FePt2Ni (Pmmm)

This crystal was derived from CoPt2Ni (Pmmm; itself made from CoPt by substitution) by replacing Co by Fe.

We optimised the atoms and lattice with plane-wave PBE in Quantum ESPRESSO, keeping the symmetry. For comparison we relaxed it with the machine-learned potential SevenNet-l3i5.

Computing times, on virtual CPUs of a shared server
Method | k-points | One run
PBE (Quantum ESPRESSO) | 14×11×7 | 2.5 min on 8 CPUs
SevenNet-l3i5 | n/a | under 1 s on 1 CPU
One run is the wall time to compute the 4-atom cell from scratch, at fixed geometry with those k-points, plus any analysis of its bands, orbitals and charges, which differs between methods.

The density of states is a broadened average over interpolated bands, and can be 20% or more from the value at the Fermi level itself. The Fermi velocity is from interpolated bands, which at times puts it 10 to 20% too low. The spins were started parallel, and another order may lie lower.

Orthorhombic, Pmmm (No. 47), with a = 2.719 Å, b = 3.682 Å, c = 5.468 Å
Fe 1a (0, 0, 0)
Ni 1c (0, 0, 1/2)
Pt 2t (1/2, 1/2, 0.252)

At 0 K, SevenNet-l3i5 finds it unstable, with imaginary vibration in a supercell of 64 atoms (down to 114i cm⁻¹).

Property | PBE | SevenNet-l3i5
Formation energy (eV/atom) | −0.200 | −0.168
Spin moment per atom (μB) | 1.09 | n/a
Volume per atom (Å³) | 13.69 | 13.63
Bulk modulus (GPa) | n/a | 182
Density of states at E_F (states/eV per atom) | 1.04 | n/a
Mean Fermi velocity (10⁵ m/s) | 3.1 | n/a

It has no band gap in PBE, and the states at the Fermi level are mainly Ni d, Pt d and Fe d. Local-orbital PBE in the program CP2K has no result, as it didn't converge within the allowed steps.

A sample of this composition has been made, with a cell that fits P4/mmm (quoted by Stevens et al., 1978).